Computed properties of AlRuGa (Pmmm)

AlRuGa was derived from MgRuGa (Pmmm) by replacing Mg by Al.

How was it computed?
We optimised the atoms and lattice with plane-wave r2SCAN in our DFT code, keeping the symmetry. For comparison we relaxed it with the hybrid HSE06 (our DFT code).

Computing times, on virtual CPUs of a shared AMD EPYC server
Method | k-points | One run
r2SCAN (our DFT code) | 12×9×8 | 35 s on 1 CPU
LAK (VASP) | 12×9×8 | not given
HSE06 (our DFT code) | 10×7×7 | 36 s on 2 CPUs
PBEsol+DMFT (w2dynamics) | 16×12×12 | not given
One run is the wall time to compute the 3-atom cell from scratch, at fixed geometry with those k-points, plus any analysis of its bands, orbitals and charges, which differs between methods. DMFT's k-points and times are for primitive cells, which can have fewer atoms, and one run covers its bands and all the iterations of its loop.

The plasma energy is the unscreened one, from the bands' slopes on the Fermi surface, which was sampled on a fine grid of its own, and not on the k-mesh. It is not the plasmon's energy, which is shifted by transitions between bands. Among metals that have been measured, Drude fits to optical data mostly come within 10% of such values for simple and noble metals. They are up to about 40% lower for transition metals and their compounds, and lower still for strongly correlated ones. The mean over directions is a root mean square. The resistivity is only the part that phonons cause in a perfect, ordered crystal, by the Boltzmann equation with harmonic phonons and no thermal expansion. In tests, half of 74 compounds measured 1.1 to 2 times r2SCAN's value, or 1.2 to 2.1 times PBEsol's, in part from their defects. A quarter measured more, carbides often several times as much, and a few about a third less than was computed. The mean over directions is the inverse of the mean conductivity, and is near a polycrystal's value. HSE06 tends to make a metal's bands too wide and its moments too large, so a GGA is often nearer to measurement.

Where are the atoms?
The crystal is orthorhombic (Pmmm). Its primitive cell in POSCAR format:
AlRuGa
1.0
2.8441 0 0
0 4.1872 0
0 0 4.1932
Al Ga Ru
1 1 1
Direct
0 0 0
0 0.5 0.5
0.5 0 0.5

What does the calculation predict?
Property | r2SCAN | HSE06
Formation energy (eV/atom) | −0.463 | −0.555
Volume per atom (Å³) | 16.65 | 16.55
Resistivity from phonons at 300 K (mean over directions), in μΩ cm | 8.47 | n/a
Drude plasma energy (mean over directions), in eV | 6.66 | n/a

It has no band gap in r2SCAN. It has none in HSE06 either. Dynamical mean-field theory (PBEsol+DMFT in w2dynamics; U = 4.7 eV and J = 0.62 eV on Ru d) describes the paramagnet at 600 K. Such results depend on U and J. The paramagnet is a Fermi liquid. It has a mass enhancement of 1.1 and no large unscreened d moment.

What is known of its stability?
At 0 K, r2SCAN finds no imaginary vibration in a supercell of 108 atoms.